Relaxed structures: Li4WO4

In Li4WO4, a fraction x of the W atoms was replaced by Sn. Every composition used one cell of 18 atoms with 2 of these sites, and the atoms and the lattice relaxed.

Li4SnO4 (P-1), relaxed in PBE (VASP):
{"group": "P-1", "cell": {"a": 3.449, "b": 5.73, "c": 5.73, "alpha": 84.81, "beta": 72.5, "gamma": 72.5}, "sites": [["Li", "2i", 0.1598, 0.503, 0.1774], ["Li", "2i", 0.3374, 0.8225, 0.503], ["O", "2i", 0.0807, 0.1674, 0.6712], ["O", "2i", 0.2482, 0.6712, 0.8326], ["Sn", "1a", 0, 0, 0]]}
